Crystal record: MgHg4O5 (R3m)

MgHg4O5 was derived from MgZn4O5 (R3m; itself made from ZnO by substitution) by replacing Zn by Hg.

How was it computed?
We optimised the atoms and lattice with plane-wave PBE in VASP, keeping the symmetry. For comparison we relaxed it with the machine-learned potential MACE-MPA-0.

Computing times, on virtual CPUs of a shared server
Method | k-points | One run
PBE (VASP) | 8×8×8 | 1.9 min on 4 CPUs
MACE-MPA-0 | n/a | under 1 s on 1 CPU
One run is the wall time to compute the 10-atom cell from scratch, at fixed geometry with those k-points, plus any analysis of its bands, orbitals and charges, which differs between methods.

A machine-learned potential finds that this structure, once disturbed, distorts and gains at least 27 meV per atom.

Where are the atoms?
The crystal is trigonal (R3m). Its primitive cell in POSCAR format:
MgHg4O5
1.0
1.781 -3.0848 0
3.5621 0 0
0 2.0566 15.5212
O Mg Hg
5 1 4
Direct
0.7102 0.6449 0.0653
0.5165 0.2418 0.2747
0.2889 0.8555 0.4334
0.0974 0.4513 0.6461
0.9039 0.0481 0.8558
0.6002 0.1999 0.4002
0.9991 0.0004 0.9987
0.8055 0.5973 0.2082
0.3857 0.8072 0.5785
0.1927 0.4036 0.7891

Mg has 4 O at 1.95 to 2.12 Å; Hg has 4 O at 2.22 to 2.31 Å.

What does the calculation predict?
Property | Method and value
Formation energy (eV/atom) | PBE gives −0.631
Volume per atom (Å³) | PBE gives 17.06, MACE-MPA-0 gives 17.16

It has no band gap in PBE. mBJ in the program VASP has no result, as it failed a test of convergence.

What is known of its stability?
At 0 K, MACE-MPA-0 finds a vibration that is very soft or unstable.